Relaxed structures from a DFT study of Rh on Mo's site in MoS2 (P63/mmc)

They can include metastable forms and reference structures, such as a clean host or a free molecule. Learned potentials proposed many of the starting structures, and made any amorphous part.

A periodic cell (Mo37RhS76, charge +1), relaxed in r2SCAN+rVV10:
114
Lattice="-11.1062 -8.2442 0 1.5866 -13.7404 0 -3.1732 -5.4962 12.4361" pbc="T T T"
S -9.518 -18.194 1.518
S -1.582 -15.594 1.537
S -7.912 -15.546 1.549
S -9.501 -12.84 1.548
S -11.108 -10.16 1.54
S -7.932 -10.097 1.535
S -8.039 -21.076 1.627
S -6.36 -18.341 1.556
S -4.744 -15.586 1.553
S -6.32 -12.827 1.552
S -3.141 -12.84 1.55
S 0.107 -12.826 1.621
S -4.757 -10.085 1.555
S -1.572 -10.092 1.558
S -6.376 -7.349 1.551
S -3.195 -7.345 1.551
S -0.012 -7.3 1.551
S -4.774 -4.598 1.552
S -1.607 -4.604 1.551
Mo -6.367 -20.182 3.11
Rh -9.518 -19.897 3.108
Mo -7.937 -17.363 3.108
Mo -4.768 -17.42 3.109
Mo 0.032 -14.766 3.109
Mo -6.321 -14.655 3.108
Mo -3.152 -14.669 3.109
Mo -9.51 -14.65 3.108
Mo -11.106 -11.959 3.109
Mo -7.912 -11.917 3.109
Mo -4.733 -11.915 3.109
Mo -1.562 -11.936 3.108
Mo -9.546 -9.277 3.109
Mo -6.359 -9.176 3.109
Mo -3.17 -9.172 3.109
Mo 0.013 -9.117 3.108
Mo -4.784 -6.427 3.109
Mo -1.613 -6.422 3.108
Mo -3.189 -3.678 3.109
S -11 -21.07 4.596
S -8.039 -21.076 4.592
S -6.361 -18.341 4.662
S -3.187 -18.338 4.666
S -9.518 -18.193 4.698
S -4.745 -15.586 4.664
S -1.582 -15.594 4.68
S -11.118 -15.544 4.665
S -7.912 -15.546 4.668
S -9.501 -12.84 4.669
S -6.32 -12.828 4.665
S -3.141 -12.84 4.667
S -11.108 -10.16 4.677
S -7.932 -10.098 4.683
S -4.757 -10.086 4.663
S -1.572 -10.092 4.659
S -6.375 -7.349 4.667
S -3.195 -7.346 4.667
S -1.607 -4.605 4.666
S -11.104 -22.897 7.77
S -6.347 -20.154 7.771
S -9.518 -20.148 7.775
S -11.104 -17.401 7.774
S -7.932 -17.401 7.774
S -4.759 -17.404 7.771
S -1.585 -17.404 7.77
S -12.692 -14.656 7.774
S -9.519 -14.656 7.776
S -6.345 -14.656 7.773
S -3.173 -14.655 7.77
S -11.105 -11.909 7.773
S -7.933 -11.909 7.773
S -4.759 -11.908 7.77
S -1.583 -11.908 7.769
S -9.519 -9.158 7.771
S -6.346 -9.159 7.771
S -3.172 -9.159 7.771
S -4.759 -6.413 7.772
Mo -9.519 -23.817 9.326
Mo -11.105 -21.067 9.327
Mo -7.933 -21.068 9.329
Mo -12.692 -18.321 9.325
Mo -9.519 -18.319 9.329
Mo -6.345 -18.321 9.327
Mo -3.172 -18.32 9.325
Mo -11.106 -15.572 9.331
Mo -7.932 -15.572 9.33
Mo -4.759 -15.573 9.327
Mo -1.586 -15.571 9.324
Mo -12.693 -12.824 9.327
Mo -9.519 -12.824 9.329
Mo -6.346 -12.825 9.327
Mo -3.172 -12.824 9.324
Mo -7.933 -10.076 9.326
Mo -4.76 -10.077 9.325
Mo -6.346 -7.329 9.327
Mo -3.173 -7.329 9.329
S -11.105 -22.899 10.88
S -7.933 -22.901 10.882
S -12.692 -20.152 10.88
S -9.518 -20.151 10.884
S -6.345 -20.152 10.882
S -11.106 -17.404 10.883
S -7.93 -17.404 10.884
S -4.757 -17.406 10.883
S -1.586 -17.401 10.879
S -12.694 -14.653 10.885
S -9.518 -14.655 10.885
S -6.343 -14.656 10.883
S -3.171 -14.654 10.88
S -11.107 -11.908 10.884
S -7.932 -11.907 10.883
S -4.758 -11.908 10.88
S -6.345 -9.161 10.881
S -3.173 -9.162 10.881
S -4.76 -6.41 10.883

A periodic cell (Mo37RhS76, charge -3), relaxed in r2SCAN+rVV10:
114
Lattice="-11.1062 -8.2442 0 1.5866 -13.7404 0 -3.1732 -5.4962 12.4361" pbc="T T T"
S -9.527 -18.285 1.548
S -1.631 -15.591 1.544
S -6.362 -12.832 1.548
S -3.227 -12.843 1.529
S -7.894 -10.095 1.542
S -6.288 -7.348 1.532
S -3.15 -7.323 1.55
S -7.827 -21.077 1.555
S -6.355 -18.313 1.562
S -7.946 -15.563 1.558
S -4.783 -15.578 1.551
S -9.529 -12.802 1.55
S -0.096 -12.827 1.56
S -4.742 -10.088 1.556
S -1.579 -10.069 1.563
S -11.106 -10.048 1.571
S 0.004 -7.311 1.555
S -4.766 -4.59 1.556
S -1.585 -4.561 1.554
Rh -9.511 -20.796 3.104
Mo -6.22 -20.139 3.108
Mo -7.924 -17.389 3.11
Mo -4.769 -17.401 3.108
Mo -3.204 -14.662 3.108
Mo -0.093 -14.659 3.107
Mo -9.524 -14.628 3.11
Mo -6.364 -14.648 3.109
Mo -11.108 -11.888 3.108
Mo -7.93 -11.912 3.109
Mo -4.777 -11.929 3.109
Mo -1.712 -11.896 3.108
Mo -9.423 -9.164 3.108
Mo -6.317 -9.171 3.109
Mo -3.161 -9.151 3.109
Mo -0.015 -9.132 3.111
Mo -4.735 -6.429 3.109
Mo -1.574 -6.39 3.109
Mo -3.185 -3.668 3.108
S -11.107 -10.047 4.645
S -7.831 -21.075 4.657
S -9.526 -18.28 4.676
S -6.354 -18.313 4.656
S -3.178 -18.33 4.662
S -11.103 -15.554 4.664
S -7.946 -15.563 4.662
S -4.782 -15.578 4.666
S -1.629 -15.59 4.671
S -9.529 -12.801 4.668
S -6.362 -12.832 4.67
S -3.225 -12.844 4.688
S -0.093 -12.825 4.651
S -7.894 -10.094 4.675
S -4.742 -10.088 4.662
S -1.58 -10.07 4.655
S -6.289 -7.348 4.686
S -3.15 -7.324 4.668
S -1.585 -4.561 4.663
S -11.107 -22.9 7.77
S -9.521 -20.153 7.763
S -6.345 -20.151 7.767
S -11.104 -17.404 7.762
S -7.935 -17.406 7.759
S -4.756 -17.401 7.772
S -1.585 -17.403 7.775
S -12.693 -14.654 7.771
S -9.52 -14.655 7.765
S -6.343 -14.656 7.771
S -3.17 -14.655 7.774
S -11.107 -11.907 7.772
S -7.933 -11.907 7.77
S -4.758 -11.908 7.773
S -1.586 -11.909 7.771
S -9.521 -9.16 7.768
S -6.345 -9.158 7.77
S -3.172 -9.158 7.77
S -4.758 -6.409 7.773
Mo -9.521 -23.815 9.327
Mo -11.105 -21.07 9.327
Mo -7.933 -21.068 9.323
Mo -12.69 -18.32 9.327
Mo -9.52 -18.32 9.321
Mo -6.347 -18.319 9.326
Mo -3.172 -18.321 9.332
Mo -11.106 -15.573 9.324
Mo -7.933 -15.574 9.322
Mo -4.756 -15.571 9.329
Mo -1.586 -15.57 9.334
Mo -12.692 -12.825 9.332
Mo -9.519 -12.823 9.328
Mo -6.346 -12.824 9.328
Mo -3.172 -12.826 9.332
Mo -7.933 -10.075 9.327
Mo -4.759 -10.076 9.329
Mo -6.345 -7.326 9.327
Mo -3.173 -7.327 9.329
S -11.107 -22.9 10.892
S -7.933 -22.897 10.883
S -12.69 -20.152 10.887
S -9.518 -20.151 10.881
S -6.347 -20.15 10.882
S -11.104 -17.404 10.881
S -7.935 -17.404 10.88
S -4.761 -17.403 10.887
S -1.585 -17.404 10.892
S -12.69 -14.657 10.887
S -9.518 -14.658 10.882
S -6.347 -14.656 10.884
S -3.168 -14.656 10.895
S -11.104 -11.907 10.887
S -7.933 -11.906 10.884
S -4.759 -11.908 10.886
S -6.346 -9.158 10.884
S -3.171 -9.159 10.885
S -4.759 -6.411 10.89

A periodic cell (Mo37RhS76, charge -2, atomic moments summing to 0.9 μB), relaxed in r2SCAN+rVV10:
114
Lattice="-11.1062 -8.2442 0 1.5866 -13.7404 0 -3.1732 -5.4962 12.4361" pbc="T T T"
S -9.331 -7.42 1.427
S -1.631 -15.594 1.53
S -0.12 -12.854 1.471
S -3.212 -12.834 1.531
S -11.106 -10.075 1.53
S -7.865 -10.127 1.521
S -6.285 -7.342 1.54
S -6.396 -18.305 1.599
S -7.96 -15.597 1.602
S -4.785 -15.585 1.562
S -9.522 -12.826 1.558
S -6.349 -12.844 1.553
S -4.729 -10.084 1.557
S -1.565 -10.035 1.594
S -3.153 -7.315 1.567
S 0.009 -7.337 1.6
S -4.779 -4.58 1.563
S -1.592 -4.567 1.553
S -9.54 -18.481 1.804
Rh -9.456 -20.711 2.88
Mo -9.428 -9.187 3.05
Mo -6.26 -20.165 3.094
Mo -4.773 -17.405 3.127
Mo -6.355 -14.652 3.123
Mo -3.191 -14.662 3.105
Mo -0.065 -14.651 3.059
Mo -9.526 -14.63 3.144
Mo -11.11 -11.888 3.096
Mo -7.921 -11.918 3.107
Mo -4.765 -11.926 3.11
Mo -1.686 -11.872 3.099
Mo -6.316 -9.178 3.101
Mo -3.169 -9.144 3.128
Mo -4.743 -6.413 3.118
Mo -1.582 -6.378 3.124
Mo -3.188 -3.657 3.108
Mo -7.953 -17.375 3.219
Mo -0.034 -9.114 3.218
S 0.021 -12.747 4.54
S -7.891 -21.074 4.572
S -11.102 -10.028 4.609
S -6.349 -18.348 4.689
S -3.175 -18.316 4.673
S -4.766 -15.574 4.674
S -1.592 -15.556 4.657
S -11.125 -15.501 4.714
S -7.932 -15.517 4.711
S -9.529 -12.783 4.67
S -6.348 -12.824 4.674
S -3.194 -12.839 4.678
S -7.909 -10.085 4.654
S -4.754 -10.088 4.669
S -1.617 -10.078 4.699
S -6.312 -7.351 4.67
S -3.163 -7.309 4.682
S -1.587 -4.539 4.665
S -9.541 -18.124 4.857
S -11.107 -22.899 7.769
S -9.521 -20.152 7.768
S -6.347 -20.153 7.769
S -11.108 -17.406 7.768
S -7.932 -17.405 7.767
S -4.758 -17.403 7.774
S -1.585 -17.405 7.775
S -12.694 -14.655 7.773
S -9.519 -14.657 7.769
S -6.342 -14.656 7.774
S -3.171 -14.657 7.775
S -11.107 -11.908 7.771
S -7.931 -11.908 7.771
S -4.757 -11.909 7.774
S -1.585 -11.911 7.772
S -9.52 -9.159 7.767
S -6.346 -9.161 7.771
S -3.173 -9.16 7.772
S -4.76 -6.41 7.773
Mo -9.52 -23.814 9.325
Mo -11.105 -21.069 9.329
Mo -7.934 -21.068 9.325
Mo -12.693 -18.321 9.33
Mo -9.519 -18.32 9.323
Mo -6.347 -18.319 9.329
Mo -3.172 -18.32 9.332
Mo -11.106 -15.574 9.326
Mo -7.931 -15.573 9.326
Mo -4.757 -15.571 9.331
Mo -1.584 -15.572 9.331
Mo -12.691 -12.824 9.331
Mo -9.518 -12.824 9.326
Mo -6.345 -12.824 9.329
Mo -3.171 -12.826 9.332
Mo -7.934 -10.075 9.326
Mo -4.759 -10.077 9.329
Mo -6.347 -7.328 9.327
Mo -3.174 -7.329 9.328
S -11.106 -22.901 10.888
S -7.934 -22.9 10.883
S -12.69 -20.154 10.888
S -9.519 -20.152 10.884
S -6.348 -20.153 10.883
S -11.105 -17.406 10.883
S -7.934 -17.404 10.883
S -4.762 -17.403 10.886
S -1.584 -17.405 10.891
S -12.691 -14.66 10.884
S -9.518 -14.657 10.882
S -6.346 -14.656 10.886
S -3.168 -14.658 10.891
S -11.102 -11.905 10.882
S -7.933 -11.907 10.883
S -4.758 -11.909 10.887
S -6.348 -9.161 10.883
S -3.173 -9.161 10.886
S -4.761 -6.414 10.886

A periodic cell (Mo37RhS76, atomic moments summing to 0.9 μB), relaxed in r2SCAN+rVV10:
114
Lattice="-11.1062 -8.2442 0 1.5866 -13.7404 0 -3.1732 -5.4962 12.4361" pbc="T T T"
S -9.356 -7.45 1.424
S -1.61 -15.593 1.538
S -0.059 -12.856 1.49
S -9.518 -12.842 1.549
S -3.183 -12.84 1.545
S -11.106 -10.103 1.523
S -7.873 -10.14 1.525
S -6.409 -18.329 1.597
S -7.95 -15.606 1.6
S -4.77 -15.605 1.56
S -6.338 -12.853 1.552
S -4.735 -10.091 1.556
S -1.561 -10.059 1.6
S -6.312 -7.347 1.554
S -3.17 -7.335 1.564
S 0.002 -7.341 1.593
S -4.78 -4.587 1.562
S -1.597 -4.583 1.551
S -9.545 -18.41 1.738
Rh -9.402 -20.532 2.871
Mo -6.336 -20.204 3.1
Mo -4.78 -17.427 3.127
Mo -6.339 -14.667 3.117
Mo -3.177 -14.672 3.107
Mo -0.017 -14.658 3.067
Mo -9.524 -14.641 3.136
Mo -11.107 -11.912 3.094
Mo -7.923 -11.934 3.104
Mo -4.756 -11.925 3.11
Mo -1.628 -11.902 3.113
Mo -9.456 -9.21 3.052
Mo -6.326 -9.189 3.104
Mo -3.173 -9.16 3.131
Mo -4.755 -6.416 3.116
Mo -1.597 -6.397 3.12
Mo -3.181 -3.663 3.107
Mo -7.982 -17.395 3.213
Mo -0.016 -9.114 3.22
S -7.922 -21.109 4.581
S 0.052 -12.759 4.562
S -11.099 -10.063 4.62
S -6.371 -18.363 4.693
S -3.178 -18.326 4.673
S -4.759 -15.593 4.673
S -1.574 -15.563 4.655
S -11.131 -15.499 4.707
S -7.923 -15.526 4.698
S -9.525 -12.805 4.672
S -6.34 -12.838 4.668
S -3.179 -12.848 4.671
S -7.916 -10.105 4.655
S -4.759 -10.097 4.673
S -1.607 -10.089 4.707
S -6.334 -7.353 4.659
S -3.176 -7.324 4.68
S -1.592 -4.561 4.664
S -9.547 -18.066 4.885
S -11.106 -22.896 7.769
S -6.348 -20.152 7.771
S -9.519 -20.15 7.772
S -11.109 -17.403 7.774
S -7.929 -17.402 7.773
S -4.759 -17.402 7.774
S -1.585 -17.403 7.773
S -12.693 -14.655 7.773
S -9.518 -14.656 7.772
S -6.344 -14.655 7.774
S -3.171 -14.655 7.773
S -11.106 -11.907 7.77
S -7.931 -11.907 7.771
S -4.758 -11.908 7.773
S -1.584 -11.909 7.772
S -9.519 -9.157 7.769
S -6.346 -9.159 7.77
S -3.172 -9.16 7.772
S -4.76 -6.41 7.772
Mo -9.521 -23.815 9.324
Mo -11.105 -21.068 9.329
Mo -7.934 -21.068 9.328
Mo -12.693 -18.321 9.33
Mo -9.519 -18.319 9.326
Mo -6.346 -18.32 9.329
Mo -3.172 -18.32 9.329
Mo -11.106 -15.573 9.327
Mo -7.931 -15.572 9.329
Mo -4.758 -15.571 9.329
Mo -1.585 -15.572 9.328
Mo -12.691 -12.824 9.328
Mo -9.518 -12.823 9.326
Mo -6.345 -12.823 9.329
Mo -3.172 -12.825 9.329
Mo -7.934 -10.076 9.326
Mo -4.76 -10.077 9.327
Mo -6.347 -7.329 9.326
Mo -3.174 -7.329 9.326
S -11.106 -22.9 10.884
S -7.935 -22.9 10.882
S -12.691 -20.153 10.886
S -9.519 -20.15 10.885
S -6.346 -20.152 10.883
S -11.105 -17.404 10.883
S -7.932 -17.403 10.884
S -4.759 -17.402 10.883
S -1.584 -17.403 10.885
S -12.692 -14.659 10.88
S -9.518 -14.655 10.882
S -6.344 -14.654 10.886
S -3.169 -14.656 10.886
S -11.102 -11.904 10.879
S -7.932 -11.906 10.883
S -4.758 -11.907 10.885
S -6.347 -9.16 10.882
S -3.174 -9.16 10.883
S -4.76 -6.413 10.882

A periodic cell (Mo17RhS36, charge -1), relaxed in r2SCAN+rVV10:
54
Lattice="9.5196 0 0 4.7598 8.2442 0 0 0 12.4361" pbc="T T T"
S 9.525 3.889 1.432
S 1.662 0.84 1.499
S 7.947 6.436 1.516
S 4.822 0.93 1.583
S 6.381 3.614 1.597
S 3.2 3.672 1.55
S 4.734 6.394 1.591
S 11.15 6.507 1.567
S 8.116 0.984 1.811
Rh 9.907 2.159 2.892
Mo 3.177 1.798 3.08
Mo 4.773 4.554 3.128
Mo 7.928 4.656 3.102
Mo 11.094 4.652 3.063
Mo 6.359 7.22 3.112
Mo 9.508 7.338 3.119
Mo 6.359 1.797 3.204
Mo 12.695 7.288 3.212
S 1.493 0.899 4.55
S 3.146 3.651 4.63
S 9.523 3.717 4.589
S 4.712 0.915 4.68
S 6.391 3.657 4.686
S 4.78 6.368 4.704
S 7.947 6.427 4.701
S 11.071 6.394 4.691
S 7.755 0.778 4.885
S 3.175 1.833 7.763
S 6.353 1.832 7.758
S 9.526 1.834 7.764
S 4.764 4.578 7.765
S 7.938 4.58 7.765
S 11.112 4.58 7.764
S 6.351 7.332 7.763
S 9.525 7.332 7.762
S 12.699 7.332 7.758
Mo 1.596 0.922 9.32
Mo 4.77 0.922 9.316
Mo 7.942 0.921 9.315
Mo 3.183 3.668 9.318
Mo 6.356 3.666 9.319
Mo 9.53 3.67 9.32
Mo 4.768 6.417 9.317
Mo 7.942 6.418 9.317
Mo 11.118 6.419 9.315
S 3.18 1.832 10.874
S 6.353 1.829 10.872
S 9.523 1.833 10.874
S 4.765 4.58 10.873
S 7.935 4.582 10.87
S 11.114 4.584 10.872
S 6.35 7.328 10.871
S 9.527 7.33 10.87
S 12.698 7.331 10.871

A periodic cell (Mo17RhS36, charge -1), relaxed in r2SCAN+rVV10:
54
Lattice="9.5196 0 0 4.7598 8.2442 0 0 0 12.4361" pbc="T T T"
S 1.687 0.858 1.506
S 4.771 0.91 1.539
S 6.299 3.704 1.54
S 7.95 6.408 1.534
S 11.078 6.434 1.482
S 7.973 0.967 1.633
S 3.146 3.675 1.563
S 4.756 6.447 1.563
S 9.513 3.567 1.654
Rh 9.692 1.678 3.102
Mo 3.203 1.832 3.103
Mo 6.269 1.903 3.104
Mo 4.729 4.607 3.105
Mo 7.848 4.61 3.104
Mo 11.114 4.685 3.107
Mo 6.387 7.306 3.105
Mo 9.536 7.311 3.103
Mo 12.623 7.282 3.101
S 9.518 3.563 4.545
S 7.979 0.971 4.57
S 3.146 3.675 4.648
S 4.752 6.448 4.647
S 1.69 0.862 4.702
S 4.769 0.909 4.668
S 6.301 3.706 4.669
S 7.952 6.408 4.674
S 11.086 6.443 4.723
S 3.17 1.836 7.771
S 6.342 1.835 7.772
S 9.516 1.834 7.769
S 4.755 4.584 7.769
S 7.928 4.581 7.772
S 11.101 4.582 7.769
S 6.342 7.329 7.772
S 9.516 7.333 7.771
S 12.688 7.332 7.769
Mo 1.587 0.923 9.325
Mo 4.762 0.923 9.327
Mo 7.935 0.923 9.325
Mo 3.173 3.674 9.325
Mo 6.346 3.67 9.326
Mo 9.521 3.668 9.325
Mo 4.759 6.42 9.326
Mo 7.935 6.419 9.326
Mo 11.106 6.417 9.325
S 3.17 1.836 10.88
S 6.345 1.835 10.882
S 9.518 1.833 10.88
S 4.755 4.584 10.881
S 7.93 4.58 10.88
S 11.101 4.582 10.881
S 6.343 7.331 10.879
S 9.518 7.33 10.881
S 12.688 7.332 10.881

A periodic cell (Mo37RhS76, charge +1), relaxed in r2SCAN+rVV10:
114
Lattice="-11.1062 -8.2442 0 1.5866 -13.7404 0 -3.1732 -5.4962 12.4361" pbc="T T T"
S -1.583 -15.537 1.55
S -3.184 -12.816 1.534
S -7.912 -10.106 1.548
S -4.774 -10.085 1.547
S -1.648 -10.038 1.537
S -9.406 -7.39 1.521
S -6.306 -7.333 1.55
S -3.176 -7.302 1.549
S -0.013 -7.324 1.533
S -4.753 -4.553 1.549
S -9.565 -18.401 1.616
S -6.354 -18.327 1.555
S -7.953 -15.593 1.552
S -4.76 -15.57 1.552
S -9.531 -12.833 1.551
S -6.354 -12.844 1.551
S 0.055 -12.733 1.621
S -11.107 -10.054 1.555
S -1.586 -4.563 1.55
Rh -9.293 -20.266 3.107
Mo -6.304 -20.182 3.107
Mo -7.958 -17.412 3.107
Mo -4.76 -17.4 3.107
Mo -9.535 -14.669 3.107
Mo -6.354 -14.673 3.107
Mo -3.171 -14.636 3.107
Mo -0.007 -14.623 3.107
Mo -11.107 -11.894 3.107
Mo -7.937 -11.929 3.107
Mo -4.769 -11.92 3.107
Mo -1.664 -11.828 3.107
Mo -9.473 -9.175 3.107
Mo -6.337 -9.17 3.107
Mo -3.205 -9.138 3.107
Mo -0.105 -9.128 3.107
Mo -4.745 -6.384 3.107
Mo -1.58 -6.395 3.107
Mo -3.164 -3.635 3.107
S -9.564 -18.401 4.598
S 0.054 -12.733 4.593
S -7.819 -21.13 4.693
S -6.354 -18.327 4.659
S -3.166 -18.294 4.665
S -11.119 -15.569 4.681
S -7.953 -15.593 4.662
S -4.76 -15.571 4.661
S -1.582 -15.537 4.665
S -9.531 -12.833 4.662
S -6.355 -12.844 4.663
S -3.184 -12.816 4.681
S -11.107 -10.055 4.659
S -7.912 -10.107 4.666
S -4.773 -10.085 4.667
S -1.648 -10.038 4.677
S -6.306 -7.332 4.664
S -3.176 -7.302 4.664
S -1.586 -4.564 4.664
S -11.106 -22.895 7.768
S -9.518 -20.152 7.773
S -6.345 -20.152 7.772
S -11.104 -17.404 7.768
S -7.934 -17.404 7.768
S -4.761 -17.402 7.77
S -1.585 -17.401 7.767
S -12.694 -14.655 7.769
S -9.519 -14.655 7.767
S -6.346 -14.654 7.769
S -3.174 -14.654 7.769
S -11.105 -11.904 7.768
S -7.932 -11.905 7.769
S -4.76 -11.905 7.77
S -1.584 -11.907 7.769
S -9.518 -9.158 7.772
S -6.347 -9.157 7.772
S -3.174 -9.156 7.771
S -4.759 -6.41 7.771
Mo -9.521 -23.815 9.325
Mo -11.106 -21.067 9.327
Mo -7.933 -21.068 9.329
Mo -12.693 -18.319 9.324
Mo -9.519 -18.32 9.326
Mo -6.347 -18.319 9.325
Mo -3.173 -18.318 9.323
Mo -11.106 -15.572 9.322
Mo -7.934 -15.572 9.323
Mo -4.76 -15.571 9.325
Mo -1.587 -15.571 9.322
Mo -12.692 -12.823 9.322
Mo -9.519 -12.823 9.323
Mo -6.347 -12.822 9.324
Mo -3.173 -12.823 9.325
Mo -7.933 -10.075 9.328
Mo -4.76 -10.074 9.326
Mo -6.346 -7.326 9.328
Mo -3.174 -7.326 9.327
S -11.109 -22.899 10.882
S -7.934 -22.9 10.882
S -9.52 -20.151 10.883
S -12.693 -20.15 10.881
S -6.345 -20.149 10.883
S -11.106 -17.402 10.879
S -7.933 -17.401 10.88
S -4.758 -17.402 10.881
S -1.584 -17.402 10.876
S -12.69 -14.654 10.879
S -9.52 -14.654 10.878
S -6.348 -14.653 10.879
S -3.172 -14.655 10.88
S -11.104 -11.907 10.879
S -7.933 -11.907 10.881
S -4.76 -11.906 10.88
S -6.346 -9.158 10.883
S -3.172 -9.157 10.881
S -4.759 -6.405 10.883

A periodic cell (Mo17RhS36, charge +1), relaxed in r2SCAN+rVV10:
54
Lattice="9.5196 0 0 4.7598 8.2442 0 0 0 12.4361" pbc="T T T"
S 1.682 0.846 1.473
S 4.771 0.918 1.542
S 7.866 0.877 1.455
S 4.78 6.365 1.517
S 7.975 6.371 1.55
S 3.143 3.667 1.582
S 6.393 3.679 1.577
S 11.09 6.373 1.558
S 9.529 3.641 1.658
Rh 9.527 1.603 2.857
Mo 3.18 1.817 3.104
Mo 6.351 1.826 3.093
Mo 4.766 4.56 3.108
Mo 6.372 7.299 3.054
Mo 9.529 7.337 3.11
Mo 12.697 7.323 3.052
Mo 7.959 4.603 3.186
Mo 11.083 4.596 3.191
S 8.006 0.965 4.544
S 1.573 0.932 4.57
S 4.769 6.421 4.624
S 4.775 0.917 4.654
S 6.36 3.645 4.683
S 3.18 3.656 4.689
S 7.933 6.464 4.682
S 11.15 6.484 4.659
S 9.529 3.994 4.885
S 3.169 1.827 7.765
S 6.344 1.826 7.766
S 9.515 1.829 7.768
S 4.756 4.579 7.767
S 7.925 4.577 7.766
S 11.104 4.579 7.764
S 6.341 7.327 7.767
S 9.516 7.327 7.766
S 12.691 7.328 7.767
Mo 1.588 0.918 9.32
Mo 4.76 0.916 9.318
Mo 7.935 0.919 9.321
Mo 3.174 3.665 9.317
Mo 6.347 3.665 9.319
Mo 9.52 3.668 9.314
Mo 4.761 6.414 9.32
Mo 7.934 6.414 9.317
Mo 11.107 6.415 9.317
S 3.171 1.83 10.87
S 6.341 1.829 10.87
S 9.517 1.833 10.871
S 4.754 4.575 10.87
S 7.93 4.577 10.869
S 11.1 4.577 10.868
S 6.345 7.324 10.871
S 9.515 7.323 10.87
S 12.688 7.324 10.871

A periodic cell (Mo37RhS76, charge +1), relaxed in r2SCAN+rVV10:
114
Lattice="-11.1062 -8.2442 0 1.5866 -13.7404 0 -3.1732 -5.4962 12.4361" pbc="T T T"
S -4.76 -15.59 1.549
S -1.606 -15.598 1.525
S -0.069 -12.875 1.462
S -9.505 -12.821 1.543
S -6.332 -12.822 1.547
S -3.175 -12.829 1.545
S -11.09 -10.094 1.517
S -7.886 -10.093 1.528
S -9.423 -7.381 1.473
S -1.578 -4.582 1.544
S -6.378 -18.319 1.598
S -7.927 -15.582 1.591
S -4.723 -10.072 1.55
S -1.528 -10.07 1.593
S -6.311 -7.329 1.551
S -3.151 -7.337 1.557
S 0.021 -7.336 1.592
S -4.762 -4.587 1.554
S -9.5 -18.345 1.671
Rh -9.516 -20.389 2.87
Mo -6.318 -20.18 3.116
Mo -4.756 -17.411 3.124
Mo -3.168 -14.667 3.101
Mo -0.013 -14.672 3.056
Mo -9.503 -14.617 3.129
Mo -6.321 -14.641 3.11
Mo -11.094 -11.896 3.092
Mo -7.918 -11.899 3.102
Mo -4.747 -11.9 3.105
Mo -1.58 -11.934 3.108
Mo -9.479 -9.171 3.062
Mo -6.318 -9.164 3.104
Mo -3.144 -9.164 3.123
Mo -4.735 -6.409 3.112
Mo -1.581 -6.395 3.112
Mo -3.164 -3.666 3.102
Mo -7.95 -17.374 3.208
Mo 0.051 -9.135 3.197
S -7.949 -21.036 4.577
S 0.056 -12.791 4.564
S -11.094 -10.051 4.625
S -6.34 -18.337 4.697
S -3.158 -18.321 4.673
S -4.748 -15.575 4.673
S -1.571 -15.566 4.652
S -11.104 -15.516 4.685
S -7.901 -15.503 4.689
S -9.51 -12.789 4.671
S -6.333 -12.811 4.665
S -3.168 -12.837 4.659
S -7.92 -10.065 4.655
S -4.74 -10.079 4.672
S -1.559 -10.096 4.691
S -6.317 -7.339 4.667
S -3.154 -7.33 4.677
S -1.574 -4.561 4.663
S -9.501 -18.015 4.907
S -11.108 -22.896 7.769
S -6.35 -20.154 7.77
S -9.521 -20.149 7.772
S -11.111 -17.403 7.776
S -7.929 -17.401 7.775
S -4.76 -17.403 7.772
S -1.587 -17.402 7.77
S -12.693 -14.655 7.772
S -9.519 -14.656 7.772
S -6.345 -14.655 7.774
S -3.172 -14.654 7.771
S -11.106 -11.906 7.769
S -7.933 -11.907 7.771
S -4.759 -11.909 7.772
S -1.585 -11.909 7.772
S -9.521 -9.157 7.768
S -6.348 -9.16 7.769
S -3.173 -9.161 7.772
S -4.762 -6.412 7.771
Mo -9.523 -23.815 9.324
Mo -11.107 -21.068 9.33
Mo -7.938 -21.069 9.328
Mo -12.695 -18.323 9.331
Mo -9.521 -18.319 9.327
Mo -6.347 -18.322 9.328
Mo -3.174 -18.321 9.326
Mo -11.107 -15.573 9.328
Mo -7.932 -15.572 9.329
Mo -4.759 -15.572 9.328
Mo -1.587 -15.572 9.326
Mo -12.694 -12.824 9.326
Mo -9.521 -12.824 9.326
Mo -6.347 -12.824 9.328
Mo -3.174 -12.826 9.329
Mo -7.937 -10.076 9.326
Mo -4.763 -10.078 9.326
Mo -6.35 -7.331 9.325
Mo -3.175 -7.33 9.325
S -11.107 -22.9 10.884
S -7.936 -22.9 10.883
S -12.693 -20.153 10.886
S -6.348 -20.153 10.882
S -9.521 -20.149 10.886
S -11.106 -17.403 10.884
S -7.933 -17.403 10.885
S -4.761 -17.403 10.882
S -1.587 -17.403 10.883
S -12.694 -14.656 10.88
S -9.519 -14.654 10.883
S -6.344 -14.654 10.884
S -3.171 -14.656 10.885
S -11.106 -11.905 10.879
S -7.933 -11.907 10.883
S -4.759 -11.908 10.885
S -6.349 -9.161 10.881
S -3.176 -9.16 10.883
S -4.762 -6.414 10.88
